Orthorhombic Ti3Ga4 from first principles

Ti3Ga4 was derived from Zr3B4 (Immm) by replacing B by Ga, then replacing Zr by Ti.

How was it computed?
Structure relaxed by r2SCAN in the program VASP. Relaxed separately: the machine-learned potential SevenNet-l3i5.

Computing times, on virtual CPUs of a shared Intel Xeon server
Method | k-points | One run
r2SCAN (VASP) | 11×11×11 | 2.6 min on 12 CPUs
SevenNet-l3i5 | n/a | under 1 s on 1 CPU
One run is the wall time to compute the 7-atom cell from scratch, at fixed geometry with those k-points, plus any analysis of its bands, orbitals and charges, which differs between methods.

The cell's proportions changed by 27% as it relaxed. The density of states is a broadened average over interpolated bands, and can be 20% or more from the value at the Fermi level itself.

Where are the atoms?
data_Ti3Ga4
_symmetry_space_group_name_H-M 'Immm'
_symmetry_Int_Tables_number 71
_cell_length_a 3.073
_cell_length_b 4.074
_cell_length_c 17.622
_cell_angle_alpha 90
_cell_angle_beta 90
_cell_angle_gamma 90
loop_
_atom_site_label
_atom_site_fract_x
_atom_site_fract_y
_atom_site_fract_z
Ga1 0 0 0.4317
Ga2 0.5 0 0.1491
Ti1 0 0 0
Ti2 0 0.5 0.2006

What is known of its stability?
At 0 K, SevenNet-l3i5 finds no imaginary vibration in a supercell of 56 atoms.

What does the calculation predict?
Method | Formation energy (eV/atom) | Volume per atom (Å³) | Bulk modulus (GPa) | Density of states at E_F (states/eV per atom)
r2SCAN | −0.445 | 15.76 | n/a | 0.49
SevenNet-l3i5 | −0.404 | 16.36 | 126 | n/a

It has no band gap in r2SCAN, and the states at the Fermi level are mainly Ti d.